Relaxed structures: TaReS2Se2

In TaReS2Se2, every Ta atom was replaced by V or W. Each began in the structure of TaReS2Se2, and the atoms and the lattice relaxed within its symmetry.

VReS2Se2 (P3m1), held on the lattice of TaReS2Se2, spin-polarized, relaxed in PBE+D3(BJ) (VASP):
{"group": "P3m1", "cell": {"a": 3.323, "c": 11.963}, "sites": [["Re", "1b", "1/3", "2/3", 0.2593], ["S", "1a", 0, 0, 0.3788], ["S", "1b", "1/3", "2/3", 0.6248], ["Se", "1a", 0, 0, 0.1214], ["Se", "1b", "1/3", "2/3", 0.8754], ["V", "1a", 0, 0, 0.7403]]}
